Relaxed structures: Mg2Y

In Mg2Y, every Mg atom was replaced by Al or Sc. Each began in the structure of Mg2Y, and the atoms and the lattice relaxed within its symmetry.

Mg2Y (I4/mmm), relaxed in PBEsol (our DFT code):
{"group": "I4/mmm", "cell": {"a": 3.396, "c": 13.164}, "sites": [["Mg", "4e", 0, 0, 0.3252], ["Y", "2a", 0, 0, 0]]}

Mg2Y (I4/mmm), relaxed in LDA (VASP):
{"group": "I4/mmm", "cell": {"a": 3.334, "c": 13.142}, "sites": [["Mg", "4e", 0, 0, 0.3256], ["Y", "2a", 0, 0, 0]]}

Mg2Y (I4/mmm), relaxed in revTPSS (VASP):
{"group": "I4/mmm", "cell": {"a": 3.432, "c": 13.061}, "sites": [["Mg", "4e", 0, 0, 0.3241], ["Y", "2a", 0, 0, 0]]}

Mg2Y (I4/mmm), relaxed in OFR2 (VASP):
{"group": "I4/mmm", "cell": {"a": 3.421, "c": 12.923}, "sites": [["Mg", "4e", 0, 0, 0.3231], ["Y", "2a", 0, 0, 0]]}

Mg2Y (I4/mmm), relaxed in HSE06 (our DFT code):
{"group": "I4/mmm", "cell": {"a": 3.452, "c": 13.173}, "sites": [["Mg", "4e", 0, 0, 0.3244], ["Y", "2a", 0, 0, 0]]}

Al2Y (I4/mmm), unstable to distortion according to a learned potential, relaxed in r2SCAN (our DFT code):
{"group": "I4/mmm", "cell": {"a": 3.352, "c": 11.182}, "sites": [["Al", "4e", 0, 0, 0.3114], ["Y", "2a", 0, 0, 0]]}

Al2Y (I4/mmm), unstable to distortion according to a learned potential, relaxed in revTPSS (VASP):
{"group": "I4/mmm", "cell": {"a": 3.339, "c": 11.134}, "sites": [["Al", "4e", 0, 0, 0.3126], ["Y", "2a", 0, 0, 0]]}

Al2Y (I4/mmm), unstable to distortion according to a learned potential, relaxed in OFR2 (VASP):
{"group": "I4/mmm", "cell": {"a": 3.332, "c": 11.109}, "sites": [["Al", "4e", 0, 0, 0.3122], ["Y", "2a", 0, 0, 0]]}

Al2Y (I4/mmm), unstable to distortion according to a learned potential, relaxed in HSE06 (our DFT code):
{"group": "I4/mmm", "cell": {"a": 3.393, "c": 11.056}, "sites": [["Al", "4e", 0, 0, 0.3102], ["Y", "2a", 0, 0, 0]]}

Al2Y (I4/mmm), unstable to distortion according to a learned potential, relaxed in optB88-vdW (CP2K):
{"group": "I4/mmm", "cell": {"a": 3.382, "c": 11.191}, "sites": [["Al", "4e", 0, 0, 0.3119], ["Y", "2a", 0, 0, 0]]}

Sc2Y (I4/mmm), relaxed in r2SCAN (our DFT code):
{"group": "I4/mmm", "cell": {"a": 3.441, "c": 14.01}, "sites": [["Sc", "4e", 0, 0, 0.3261], ["Y", "2a", 0, 0, 0]]}

Sc2Y (I4/mmm), relaxed in LDA (VASP):
{"group": "I4/mmm", "cell": {"a": 3.28, "c": 13.717}, "sites": [["Sc", "4e", 0, 0, 0.3278], ["Y", "2a", 0, 0, 0]]}

Sc2Y (I4/mmm), relaxed in revTPSS (VASP):
{"group": "I4/mmm", "cell": {"a": 3.368, "c": 14.019}, "sites": [["Sc", "4e", 0, 0, 0.3276], ["Y", "2a", 0, 0, 0]]}

Sc2Y (I4/mmm), relaxed in OFR2 (VASP):
{"group": "I4/mmm", "cell": {"a": 3.38, "c": 14.097}, "sites": [["Sc", "4e", 0, 0, 0.3274], ["Y", "2a", 0, 0, 0]]}

Sc2Y (I4/mmm), relaxed in optB88-vdW (CP2K):
{"group": "I4/mmm", "cell": {"a": 3.381, "c": 13.939}, "sites": [["Sc", "4e", 0, 0, 0.3267], ["Y", "2a", 0, 0, 0]]}

Al2Y (I4/mmm), held on the lattice of Mg2Y, relaxed in r2SCAN (our DFT code):
{"group": "I4/mmm", "cell": {"a": 3.443, "c": 13.127}, "sites": [["Al", "4e", 0, 0, 0.3142], ["Y", "2a", 0, 0, 0]]}

Al2Y (I4/mmm), held on the lattice of Mg2Y, relaxed in PBEsol (our DFT code):
{"group": "I4/mmm", "cell": {"a": 3.396, "c": 13.164}, "sites": [["Al", "4e", 0, 0, 0.3172], ["Y", "2a", 0, 0, 0]]}

Al2Y (I4/mmm), held on the lattice of Mg2Y, relaxed in LDA (VASP):
{"group": "I4/mmm", "cell": {"a": 3.333, "c": 13.147}, "sites": [["Al", "4e", 0, 0, 0.3185], ["Y", "2a", 0, 0, 0]]}

Al2Y (I4/mmm), held on the lattice of Mg2Y, relaxed in revTPSS (VASP):
{"group": "I4/mmm", "cell": {"a": 3.432, "c": 13.06}, "sites": [["Al", "4e", 0, 0, 0.3155], ["Y", "2a", 0, 0, 0]]}

Al2Y (I4/mmm), held on the lattice of Mg2Y, relaxed in OFR2 (VASP):
{"group": "I4/mmm", "cell": {"a": 3.421, "c": 12.922}, "sites": [["Al", "4e", 0, 0, 0.315], ["Y", "2a", 0, 0, 0]]}

Al2Y (I4/mmm), held on the lattice of Mg2Y, relaxed in HSE06 (our DFT code):
{"group": "I4/mmm", "cell": {"a": 3.451, "c": 13.178}, "sites": [["Al", "4e", 0, 0, 0.3145], ["Y", "2a", 0, 0, 0]]}

Al2Y (I4/mmm), held on the lattice of Mg2Y, relaxed in optB88-vdW (CP2K):
{"group": "I4/mmm", "cell": {"a": 3.431, "c": 13.334}, "sites": [["Al", "4e", 0, 0, 0.3181], ["Y", "2a", 0, 0, 0]]}
